Relaxed structures: PbSnSeTe

In PbSnSeTe, one Te atom in 8 (next to 4 Pb and 2 Sn) was replaced by Sb, I or Bi. All runs used one cell of 32 atoms, in which the atoms and the lattice relaxed.

PbSnSeTe (Pmm2), relaxed in GAM (VASP):
{"group": "Pmm2", "cell": {"a": 4.507, "b": 6.529, "c": 9.912}, "sites": [["Pb", "1b", 0, 0.5, 0.484], ["Pb", "1b", 0, 0.5, 0.9663], ["Se", "1a", 0, 0, 0.0287], ["Se", "1d", 0.5, 0.5, 0.7721], ["Sn", "1c", 0.5, 0, 0.2098], ["Sn", "1c", 0.5, 0, 0.7396], ["Te", "1a", 0, 0, 0.5349], ["Te", "1d", 0.5, 0.5, 0.2646]]}

PbSnSeTe (Pmm2), relaxed in r2SCAN+rVV10 (our DFT code):
{"group": "Pmm2", "cell": {"a": 4.394, "b": 6.269, "c": 8.904}, "sites": [["Pb", "1a", 0, 0, 0.51], ["Pb", "1a", 0, 0, 0.9851], ["Se", "1b", 0, 0.5, 0.0137], ["Se", "1c", 0.5, 0, 0.7546], ["Sn", "1d", 0.5, 0.5, 0.2232], ["Sn", "1d", 0.5, 0.5, 0.749], ["Te", "1b", 0, 0.5, 0.5119], ["Te", "1c", 0.5, 0, 0.2525]]}

PbSnSeTe (Pmm2), relaxed in HSE06 (our DFT code):
{"group": "Pmm2", "cell": {"a": 4.408, "b": 6.307, "c": 8.992}, "sites": [["Pb", "1a", 0, 0, 0.5064], ["Pb", "1a", 0, 0, 0.9829], ["Se", "1b", 0, 0.5, 0.0164], ["Se", "1c", 0.5, 0, 0.7557], ["Sn", "1d", 0.5, 0.5, 0.2222], ["Sn", "1d", 0.5, 0.5, 0.7477], ["Te", "1b", 0, 0.5, 0.5152], ["Te", "1c", 0.5, 0, 0.2534]]}

PbSnSeTe (Pmm2), relaxed in rev-vdW-DF2 (CP2K):
{"group": "Pmm2", "cell": {"a": 4.48, "b": 6.391, "c": 9.072}, "sites": [["Pb", "1a", 0, 0, 0.5094], ["Pb", "1a", 0, 0, 0.9846], ["Se", "1b", 0, 0.5, 0.0121], ["Se", "1c", 0.5, 0, 0.7559], ["Sn", "1d", 0.5, 0.5, 0.2233], ["Sn", "1d", 0.5, 0.5, 0.7485], ["Te", "1b", 0, 0.5, 0.5119], ["Te", "1c", 0.5, 0, 0.2542]]}

Sb substituting for Te (next to 4 Pb and 2 Sn) in PbSnSeTe (Pmm2), 1 in 8, relaxed in r2SCAN (our DFT code):
{"group": "Fmm2", "cell": {"a": 12.506, "b": 17.644, "c": 18.154}, "sites": [["Pb", "8c", 0, 0.1215, 0.3759], ["Pb", "8c", 0, 0.1232, 0.6319], ["Pb", "8c", 0, 0.1254, 0.8699], ["Pb", "8c", 0, 0.1261, 0.136], ["Sb", "4a", 0, 0, 0.4985], ["Se", "4a", 0, 0, 0.2469], ["Se", "4a", 0, 0, 0.7474], ["Se", "8c", 0, 0.2493, 0.746], ["Se", "16e", 0.2496, 0.1254, 0.1152], ["Sn", "8b", 0.25, 0.25, 0.0155], ["Sn", "8b", 0.25, 0.25, 0.2513], ["Sn", "8d", 0.2453, 0, 0.5166], ["Sn", "8d", 0.2494, 0, 0.2528], ["Te", "4a", 0, 0, 0.9974], ["Te", "8c", 0, 0.2491, 0.9981], ["Te", "16e", 0.2498, 0.1255, 0.3653]]}

Sb substituting for Te (next to 4 Pb and 2 Sn) in PbSnSeTe (Pmm2), 1 in 8, relaxed in PBEsol (our DFT code):
{"group": "Fmm2", "cell": {"a": 12.364, "b": 17.457, "c": 17.635}, "sites": [["Pb", "8c", 0, 0.1222, 0.3704], ["Pb", "8c", 0, 0.1231, 0.6283], ["Pb", "8c", 0, 0.1254, 0.866], ["Pb", "8c", 0, 0.1256, 0.1319], ["Sb", "4a", 0, 0, 0.4982], ["Se", "4a", 0, 0, 0.2475], ["Se", "4a", 0, 0, 0.7481], ["Se", "8c", 0, 0.2498, 0.7477], ["Se", "16e", 0.2496, 0.1254, 0.1214], ["Sn", "8b", 0.25, 0.25, 0.0129], ["Sn", "8b", 0.25, 0.25, 0.249], ["Sn", "8d", 0.2455, 0, 0.5129], ["Sn", "8d", 0.2497, 0, 0.2498], ["Te", "4a", 0, 0, 0.9985], ["Te", "8c", 0, 0.2493, 0.9982], ["Te", "16e", 0.2499, 0.1251, 0.8719]]}

Sb substituting for Te (next to 4 Pb and 2 Sn) in PbSnSeTe (Pmm2), 1 in 8, relaxed in GAM (VASP) (doubtful: it relaxed to a cell whose proportions differ from the given one's by over 8%):
{"group": "Fmm2", "cell": {"a": 12.855, "b": 18.05, "c": 20.164}, "sites": [["Pb", "8c", 0, 0.1222, 0.3871], ["Pb", "8c", 0, 0.1227, 0.6417], ["Pb", "8c", 0, 0.125, 0.8838], ["Pb", "8c", 0, 0.1255, 0.1435], ["Sb", "4a", 0, 0, 0.4951], ["Se", "4a", 0, 0, 0.2389], ["Se", "4a", 0, 0, 0.739], ["Se", "8c", 0, 0.2493, 0.7365], ["Se", "16e", 0.2498, 0.1251, 0.6096], ["Sn", "8b", 0.25, 0.25, 0.0231], ["Sn", "8b", 0.25, 0.25, 0.2537], ["Sn", "8d", 0.2425, 0, 0.5221], ["Sn", "8d", 0.249, 0, 0.2549], ["Te", "4a", 0, 0, 0.9924], ["Te", "8c", 0, 0.2487, 0.9935], ["Te", "16e", 0.2499, 0.1254, 0.354]]}

Sb substituting for Te (next to 4 Pb and 2 Sn) in PbSnSeTe (Pmm2), 1 in 8, relaxed in HSE06 (our DFT code):
{"group": "Fmm2", "cell": {"a": 12.486, "b": 17.627, "c": 18.032}, "sites": [["Pb", "8c", 0, 0.1221, 0.3752], ["Pb", "8c", 0, 0.1231, 0.6311], ["Pb", "8c", 0, 0.126, 0.8696], ["Pb", "8c", 0, 0.1261, 0.1353], ["Sb", "4a", 0, 0, 0.4978], ["Se", "4a", 0, 0, 0.2471], ["Se", "4a", 0, 0, 0.7472], ["Se", "8c", 0, 0.2494, 0.7461], ["Se", "16e", 0.2495, 0.1242, 0.1159], ["Sn", "8b", 0.25, 0.25, 0.0132], ["Sn", "8b", 0.25, 0.25, 0.2517], ["Sn", "8d", 0.2459, 0, 0.5172], ["Sn", "8d", 0.2495, 0, 0.2517], ["Te", "4a", 0, 0, 0.9974], ["Te", "8c", 0, 0.2491, 0.9981], ["Te", "16e", 0.2499, 0.1256, 0.3671]]}

Sb substituting for Te (next to 4 Pb and 2 Sn) in PbSnSeTe (Pmm2), 1 in 8, relaxed in rev-vdW-DF2 (CP2K):
{"group": "Fmm2", "cell": {"a": 12.679, "b": 17.896, "c": 18.248}, "sites": [["Pb", "8c", 0, 0.1223, 0.373], ["Pb", "8c", 0, 0.1235, 0.6306], ["Pb", "8c", 0, 0.1254, 0.8683], ["Pb", "8c", 0, 0.1259, 0.1342], ["Sb", "4a", 0, 0, 0.4975], ["Se", "4a", 0, 0, 0.2465], ["Se", "4a", 0, 0, 0.7473], ["Se", "8c", 0, 0.2495, 0.7464], ["Se", "16e", 0.2495, 0.1254, 0.118], ["Sn", "8b", 0.25, 0.25, 0.0147], ["Sn", "8b", 0.25, 0.25, 0.2512], ["Sn", "8d", 0.2459, 0, 0.5156], ["Sn", "8d", 0.2497, 0, 0.2522], ["Te", "4a", 0, 0, 0.9976], ["Te", "8c", 0, 0.2491, 0.9975], ["Te", "16e", 0.25, 0.1254, 0.3679]]}

I substituting for Te (next to 4 Pb and 2 Sn) in PbSnSeTe (Pmm2), 1 in 8, relaxed in r2SCAN (our DFT code):
{"group": "Fmm2", "cell": {"a": 12.665, "b": 17.688, "c": 18.149}, "sites": [["I", "4a", 0, 0, 0.4965], ["Pb", "8c", 0, 0.1249, 0.1326], ["Pb", "8c", 0, 0.1258, 0.8708], ["Pb", "8c", 0, 0.1271, 0.6365], ["Pb", "8c", 0, 0.132, 0.3637], ["Se", "4a", 0, 0, 0.2475], ["Se", "4a", 0, 0, 0.7475], ["Se", "8c", 0, 0.2492, 0.7472], ["Se", "16e", 0.2495, 0.1248, 0.1167], ["Sn", "8b", 0.25, 0.25, 0.0154], ["Sn", "8b", 0.25, 0.25, 0.2526], ["Sn", "8d", 0.2396, 0, 0.018], ["Sn", "8d", 0.2495, 0, 0.2523], ["Te", "4a", 0, 0, 0.9988], ["Te", "8c", 0, 0.2492, 0.4984], ["Te", "16e", 0.2498, 0.125, 0.367]]}

I substituting for Te (next to 4 Pb and 2 Sn) in PbSnSeTe (Pmm2), 1 in 8, relaxed in PBEsol (our DFT code):
{"group": "Fmm2", "cell": {"a": 12.478, "b": 17.353, "c": 17.785}, "sites": [["I", "4a", 0, 0, 0.4974], ["Pb", "8c", 0, 0.1252, 0.8677], ["Pb", "8c", 0, 0.1257, 0.1299], ["Pb", "8c", 0, 0.1278, 0.6342], ["Pb", "8c", 0, 0.1292, 0.3617], ["Se", "4a", 0, 0, 0.248], ["Se", "4a", 0, 0, 0.7487], ["Se", "8c", 0, 0.2491, 0.7476], ["Se", "16e", 0.25, 0.1245, 0.1244], ["Sn", "8b", 0.25, 0.25, 0.0086], ["Sn", "8b", 0.25, 0.25, 0.2477], ["Sn", "8d", 0.2414, 0, 0.0117], ["Sn", "8d", 0.25, 0, 0.2463], ["Te", "4a", 0, 0, 0.9989], ["Te", "8c", 0, 0.2488, 0.4992], ["Te", "16e", 0.2497, 0.1249, 0.3751]]}

I substituting for Te (next to 4 Pb and 2 Sn) in PbSnSeTe (Pmm2), 1 in 8, relaxed in GAM (VASP):
{"group": "Fmm2", "cell": {"a": 13.119, "b": 18.056, "c": 19.746}, "sites": [["I", "4a", 0, 0, 0.493], ["Pb", "8c", 0, 0.1251, 0.1412], ["Pb", "8c", 0, 0.1252, 0.6437], ["Pb", "8c", 0, 0.1258, 0.8816], ["Pb", "8c", 0, 0.1358, 0.3701], ["Se", "4a", 0, 0, 0.2391], ["Se", "4a", 0, 0, 0.739], ["Se", "8c", 0, 0.2488, 0.2442], ["Se", "16e", 0.2485, 0.1249, 0.1119], ["Sn", "8b", 0.25, 0.25, 0.0202], ["Sn", "8b", 0.25, 0.25, 0.2559], ["Sn", "8d", 0.2384, 0, 0.0223], ["Sn", "8d", 0.2487, 0, 0.2551], ["Te", "4a", 0, 0, 0.9959], ["Te", "8c", 0, 0.249, 0.491], ["Te", "16e", 0.2499, 0.1246, 0.3587]]}

I substituting for Te (next to 4 Pb and 2 Sn) in PbSnSeTe (Pmm2), 1 in 8, relaxed in HSE06 (our DFT code):
{"group": "Fmm2", "cell": {"a": 12.645, "b": 17.611, "c": 18.125}, "sites": [["I", "4a", 0, 0, 0.4964], ["Pb", "8c", 0, 0.125, 0.1316], ["Pb", "8c", 0, 0.1258, 0.8697], ["Pb", "8c", 0, 0.1273, 0.6356], ["Pb", "8c", 0, 0.1315, 0.363], ["Se", "4a", 0, 0, 0.247], ["Se", "4a", 0, 0, 0.7473], ["Se", "8c", 0, 0.2492, 0.7468], ["Se", "16e", 0.2494, 0.1246, 0.1178], ["Sn", "8b", 0.25, 0.25, 0.0149], ["Sn", "8b", 0.25, 0.25, 0.253], ["Sn", "8d", 0.24, 0, 0.0179], ["Sn", "8d", 0.2496, 0, 0.2526], ["Te", "4a", 0, 0, 0.9983], ["Te", "8c", 0, 0.2492, 0.4982], ["Te", "16e", 0.2498, 0.1251, 0.3683]]}

I substituting for Te (next to 4 Pb and 2 Sn) in PbSnSeTe (Pmm2), 1 in 8, relaxed in rev-vdW-DF2 (CP2K):
{"group": "Fmm2", "cell": {"a": 12.815, "b": 17.94, "c": 18.231}, "sites": [["I", "4a", 0, 0, 0.4962], ["Pb", "8c", 0, 0.1251, 0.1316], ["Pb", "8c", 0, 0.1255, 0.8693], ["Pb", "8c", 0, 0.1273, 0.6352], ["Pb", "8c", 0, 0.1308, 0.3631], ["Se", "4a", 0, 0, 0.2474], ["Se", "4a", 0, 0, 0.7475], ["Se", "8c", 0, 0.2492, 0.7469], ["Se", "16e", 0.2498, 0.1246, 0.1195], ["Sn", "8b", 0.25, 0.25, 0.0134], ["Sn", "8b", 0.25, 0.25, 0.2519], ["Sn", "8d", 0.2405, 0, 0.0162], ["Sn", "8d", 0.2497, 0, 0.251], ["Te", "4a", 0, 0, 0.998], ["Te", "8c", 0, 0.2491, 0.4979], ["Te", "16e", 0.2497, 0.1249, 0.3699]]}

Bi substituting for Te (next to 4 Pb and 2 Sn) in PbSnSeTe (Pmm2), 1 in 8, relaxed in r2SCAN (our DFT code):
{"group": "Fmm2", "cell": {"a": 12.522, "b": 17.654, "c": 18.206}, "sites": [["Bi", "4a", 0, 0, 0.4972], ["Pb", "8c", 0, 0.1234, 0.6329], ["Pb", "8c", 0, 0.1239, 0.3735], ["Pb", "8c", 0, 0.1255, 0.8703], ["Pb", "8c", 0, 0.1263, 0.136], ["Se", "4a", 0, 0, 0.2465], ["Se", "4a", 0, 0, 0.7475], ["Se", "8c", 0, 0.2492, 0.7459], ["Se", "16e", 0.2491, 0.1258, 0.1154], ["Sn", "8b", 0.25, 0.25, 0.0161], ["Sn", "8b", 0.25, 0.25, 0.2512], ["Sn", "8d", 0.2485, 0, 0.5177], ["Sn", "8d", 0.2492, 0, 0.2533], ["Te", "4a", 0, 0, 0.9977], ["Te", "8c", 0, 0.249, 0.9981], ["Te", "16e", 0.2499, 0.1256, 0.3649]]}

Bi substituting for Te (next to 4 Pb and 2 Sn) in PbSnSeTe (Pmm2), 1 in 8, relaxed in PBEsol (our DFT code):
{"group": "Fmm2", "cell": {"a": 12.381, "b": 17.488, "c": 17.673}, "sites": [["Bi", "4a", 0, 0, 0.4966], ["Pb", "8c", 0, 0.1236, 0.6292], ["Pb", "8c", 0, 0.1247, 0.3677], ["Pb", "8c", 0, 0.1255, 0.8663], ["Pb", "8c", 0, 0.126, 0.1319], ["Se", "4a", 0, 0, 0.247], ["Se", "4a", 0, 0, 0.7485], ["Se", "8c", 0, 0.2494, 0.7474], ["Se", "16e", 0.2491, 0.1256, 0.1215], ["Sn", "8b", 0.25, 0.25, 0.013], ["Sn", "8b", 0.25, 0.25, 0.2495], ["Sn", "8d", 0.2488, 0, 0.5146], ["Sn", "8d", 0.2496, 0, 0.2503], ["Te", "4a", 0, 0, 0.9987], ["Te", "8c", 0, 0.2494, 0.9982], ["Te", "16e", 0.2499, 0.1253, 0.8718]]}

Bi substituting for Te (next to 4 Pb and 2 Sn) in PbSnSeTe (Pmm2), 1 in 8, relaxed in GAM (VASP) (doubtful: it relaxed to a cell whose proportions differ from the given one's by over 8%):
{"group": "Fmm2", "cell": {"a": 12.867, "b": 18.07, "c": 20.289}, "sites": [["Bi", "4a", 0, 0, 0.4942], ["Pb", "8c", 0, 0.1224, 0.6425], ["Pb", "8c", 0, 0.1248, 0.8849], ["Pb", "8c", 0, 0.1255, 0.3843], ["Pb", "8c", 0, 0.1259, 0.1441], ["Se", "4a", 0, 0, 0.2384], ["Se", "4a", 0, 0, 0.7387], ["Se", "8c", 0, 0.2492, 0.7364], ["Se", "16e", 0.2492, 0.1252, 0.1102], ["Sn", "8b", 0.25, 0.25, 0.0239], ["Sn", "8b", 0.25, 0.25, 0.2535], ["Sn", "8d", 0.2474, 0, 0.5233], ["Sn", "8d", 0.2487, 0, 0.2549], ["Te", "4a", 0, 0, 0.9934], ["Te", "8c", 0, 0.2484, 0.993], ["Te", "16e", 0.2498, 0.1255, 0.8532]]}

Bi substituting for Te (next to 4 Pb and 2 Sn) in PbSnSeTe (Pmm2), 1 in 8, relaxed in r2SCAN+rVV10 (our DFT code):
{"group": "Fmm2", "cell": {"a": 12.451, "b": 17.58, "c": 17.954}, "sites": [["Bi", "4a", 0, 0, 0.4972], ["Pb", "8c", 0, 0.1235, 0.6313], ["Pb", "8c", 0, 0.124, 0.3712], ["Pb", "8c", 0, 0.1257, 0.8685], ["Pb", "8c", 0, 0.1261, 0.1343], ["Se", "4a", 0, 0, 0.2471], ["Se", "4a", 0, 0, 0.7482], ["Se", "8c", 0, 0.2493, 0.7469], ["Se", "16e", 0.2491, 0.1257, 0.1173], ["Sn", "8b", 0.25, 0.25, 0.0149], ["Sn", "8b", 0.25, 0.25, 0.2507], ["Sn", "8d", 0.2486, 0, 0.5164], ["Sn", "8d", 0.2495, 0, 0.2524], ["Te", "4a", 0, 0, 0.9984], ["Te", "8c", 0, 0.2491, 0.9984], ["Te", "16e", 0.25, 0.1255, 0.3674]]}

Bi substituting for Te (next to 4 Pb and 2 Sn) in PbSnSeTe (Pmm2), 1 in 8, relaxed in HSE06 (our DFT code):
{"group": "Fmm2", "cell": {"a": 12.505, "b": 17.661, "c": 18.117}, "sites": [["Bi", "4a", 0, 0, 0.4958], ["Pb", "8c", 0, 0.123, 0.6325], ["Pb", "8c", 0, 0.1252, 0.3729], ["Pb", "8c", 0, 0.1263, 0.1358], ["Pb", "8c", 0, 0.1264, 0.8703], ["Se", "4a", 0, 0, 0.246], ["Se", "4a", 0, 0, 0.747], ["Se", "8c", 0, 0.2489, 0.7457], ["Se", "16e", 0.2489, 0.124, 0.1159], ["Sn", "8b", 0.25, 0.25, 0.0137], ["Sn", "8b", 0.25, 0.25, 0.2522], ["Sn", "8d", 0.2491, 0, 0.5193], ["Sn", "8d", 0.2492, 0, 0.2525], ["Te", "4a", 0, 0, 0.9975], ["Te", "8c", 0, 0.249, 0.9975], ["Te", "16e", 0.25, 0.126, 0.3664]]}

Bi substituting for Te (next to 4 Pb and 2 Sn) in PbSnSeTe (Pmm2), 1 in 8, relaxed in rev-vdW-DF2 (CP2K):
{"group": "Fmm2", "cell": {"a": 12.703, "b": 17.907, "c": 18.288}, "sites": [["Bi", "4a", 0, 0, 0.4959], ["Pb", "8c", 0, 0.1239, 0.6316], ["Pb", "8c", 0, 0.1248, 0.3702], ["Pb", "8c", 0, 0.1255, 0.8686], ["Pb", "8c", 0, 0.1262, 0.1338], ["Se", "4a", 0, 0, 0.2459], ["Se", "4a", 0, 0, 0.7477], ["Se", "8c", 0, 0.2492, 0.7463], ["Se", "16e", 0.249, 0.1256, 0.1185], ["Sn", "8b", 0.25, 0.25, 0.0146], ["Sn", "8b", 0.25, 0.25, 0.2515], ["Sn", "8d", 0.249, 0, 0.517], ["Sn", "8d", 0.2495, 0, 0.2524], ["Te", "4a", 0, 0, 0.9977], ["Te", "8c", 0, 0.2493, 0.9974], ["Te", "16e", 0.25, 0.1255, 0.868]]}
